Relaxed structures: Ca2MgAg4Al3

In Ca2MgAg4Al3, one Mg atom in 4 was replaced by Mn or Ga. All runs used one cell of 40 atoms, in which the atoms and the lattice relaxed.

Ca2MgAg4Al3 (P-4m2), relaxed in r2SCAN+rVV10:
{"group": "P-4m2", "cell": {"a": 4.376, "c": 11.015}, "sites": [["Ag", "1c", 0.5, 0.5, 0.5], ["Ag", "1d", 0, 0, 0.5], ["Ag", "2g", 0, 0.5, 0.8569], ["Al", "1b", 0.5, 0.5, 0], ["Al", "2g", 0, 0.5, 0.6269], ["Ca", "2g", 0, 0.5, 0.2597], ["Mg", "1a", 0, 0, 0]]}

Mn substituting for Mg in Ca2MgAg4Al3 (P-4m2), 1 in 4, spin-polarized, relaxed in r2SCAN:
{"group": "I-4m2", "cell": {"a": 8.775, "c": 22.063}, "sites": [["Ag", "2c", 0, 0.5, 0.25], ["Ag", "2d", 0, 0.5, 0.75], ["Ag", "4e", 0, 0, 0.2508], ["Ag", "8h", 0.2489, 0.2511, 0.25], ["Ag", "8i", 0, 0.2465, 0.9277], ["Ag", "8i", 0, 0.2511, 0.4298], ["Al", "8g", 0.2452, 0.2452, 0], ["Al", "8i", 0, 0.2496, 0.8127], ["Al", "8i", 0, 0.2504, 0.3143], ["Ca", "8i", 0, 0.2492, 0.1288], ["Ca", "8i", 0, 0.2504, 0.6297], ["Mg", "2b", 0, 0, 0.5], ["Mg", "4f", 0, 0.5, 0.5018], ["Mn", "2a", 0, 0, 0]]}

Mn substituting for Mg in Ca2MgAg4Al3 (P-4m2), 1 in 4, spin-polarized, relaxed in PBEsol:
{"group": "I-4m2", "cell": {"a": 8.667, "c": 22.041}, "sites": [["Ag", "2c", 0, 0.5, 0.25], ["Ag", "2d", 0, 0.5, 0.75], ["Ag", "4e", 0, 0, 0.2512], ["Ag", "8h", 0.2483, 0.2517, 0.25], ["Ag", "8i", 0, 0.2436, 0.927], ["Ag", "8i", 0, 0.2519, 0.43], ["Al", "8g", 0.2426, 0.2426, 0], ["Al", "8i", 0, 0.2496, 0.8129], ["Al", "8i", 0, 0.2507, 0.3153], ["Ca", "8i", 0, 0.249, 0.1283], ["Ca", "8i", 0, 0.2507, 0.6295], ["Mg", "2b", 0, 0, 0.5], ["Mg", "4f", 0, 0.5, 0.503], ["Mn", "2a", 0, 0, 0]]}

Mn substituting for Mg in Ca2MgAg4Al3 (P-4m2), 1 in 4, spin-polarized, relaxed in r2SCAN+rVV10:
{"group": "I-4m2", "cell": {"a": 8.729, "c": 22.025}, "sites": [["Ag", "2c", 0, 0.5, 0.25], ["Ag", "2d", 0, 0.5, 0.75], ["Ag", "4e", 0, 0, 0.2508], ["Ag", "8h", 0.2489, 0.2511, 0.25], ["Ag", "8i", 0, 0.2465, 0.9276], ["Ag", "8i", 0, 0.2512, 0.4297], ["Al", "8g", 0.2452, 0.2452, 0], ["Al", "8i", 0, 0.2498, 0.813], ["Al", "8i", 0, 0.2507, 0.3146], ["Ca", "8i", 0, 0.249, 0.1285], ["Ca", "8i", 0, 0.2503, 0.6295], ["Mg", "2b", 0, 0, 0.5], ["Mg", "4f", 0, 0.5, 0.5018], ["Mn", "2a", 0, 0, 0]]}

Ga substituting for Mg in Ca2MgAg4Al3 (P-4m2), 1 in 4, relaxed in r2SCAN:
{"group": "I-4m2", "cell": {"a": 8.768, "c": 22.031}, "sites": [["Ag", "2c", 0, 0.5, 0.25], ["Ag", "2d", 0, 0.5, 0.75], ["Ag", "4e", 0, 0, 0.2496], ["Ag", "8h", 0.2492, 0.2508, 0.25], ["Ag", "8i", 0, 0.2408, 0.9294], ["Ag", "8i", 0, 0.2529, 0.4295], ["Al", "8g", 0.2495, 0.2495, 0], ["Al", "8i", 0, 0.25, 0.3142], ["Al", "8i", 0, 0.2519, 0.8138], ["Ca", "8i", 0, 0.2479, 0.1277], ["Ca", "8i", 0, 0.2514, 0.6291], ["Ga", "2a", 0, 0, 0], ["Mg", "2b", 0, 0, 0.5], ["Mg", "4f", 0, 0.5, 0.5031]]}

Ga substituting for Mg in Ca2MgAg4Al3 (P-4m2), 1 in 4, relaxed in PBEsol:
{"group": "I-4m2", "cell": {"a": 8.67, "c": 22.013}, "sites": [["Ag", "2c", 0, 0.5, 0.25], ["Ag", "2d", 0, 0.5, 0.75], ["Ag", "4e", 0, 0, 0.2496], ["Ag", "8h", 0.2491, 0.2509, 0.25], ["Ag", "8i", 0, 0.2402, 0.9289], ["Ag", "8i", 0, 0.253, 0.4291], ["Al", "8g", 0.2489, 0.2489, 0], ["Al", "8i", 0, 0.2498, 0.3145], ["Al", "8i", 0, 0.2519, 0.8141], ["Ca", "8i", 0, 0.2485, 0.1279], ["Ca", "8i", 0, 0.2515, 0.6291], ["Ga", "2a", 0, 0, 0], ["Mg", "2b", 0, 0, 0.5], ["Mg", "4f", 0, 0.5, 0.5032]]}

Ga substituting for Mg in Ca2MgAg4Al3 (P-4m2), 1 in 4, relaxed in r2SCAN+rVV10:
{"group": "I-4m2", "cell": {"a": 8.717, "c": 22.013}, "sites": [["Ag", "2c", 0, 0.5, 0.25], ["Ag", "2d", 0, 0.5, 0.75], ["Ag", "4e", 0, 0, 0.2496], ["Ag", "8h", 0.2491, 0.2509, 0.25], ["Ag", "8i", 0, 0.2406, 0.9292], ["Ag", "8i", 0, 0.2531, 0.4294], ["Al", "8g", 0.2492, 0.2492, 0], ["Al", "8i", 0, 0.2499, 0.3145], ["Al", "8i", 0, 0.252, 0.814], ["Ca", "8i", 0, 0.248, 0.1276], ["Ca", "8i", 0, 0.2515, 0.6289], ["Ga", "2a", 0, 0, 0], ["Mg", "2b", 0, 0, 0.5], ["Mg", "4f", 0, 0.5, 0.5032]]}

Ga substituting for Mg in Ca2MgAg4Al3 (P-4m2), 1 in 4, relaxed in HSE06:
{"group": "I-4m2", "cell": {"a": 8.838, "c": 22.12}, "sites": [["Ag", "2c", 0, 0.5, 0.25], ["Ag", "2d", 0, 0.5, 0.75], ["Ag", "4e", 0, 0, 0.2498], ["Ag", "8h", 0.2489, 0.2511, 0.25], ["Ag", "8i", 0, 0.2409, 0.9287], ["Ag", "8i", 0, 0.2531, 0.4292], ["Al", "8g", 0.2492, 0.2492, 0], ["Al", "8i", 0, 0.25, 0.3137], ["Al", "8i", 0, 0.2519, 0.8129], ["Ca", "8i", 0, 0.2479, 0.1282], ["Ca", "8i", 0, 0.2514, 0.6295], ["Ga", "2a", 0, 0, 0], ["Mg", "2b", 0, 0, 0.5], ["Mg", "4f", 0, 0.5, 0.5033]]}
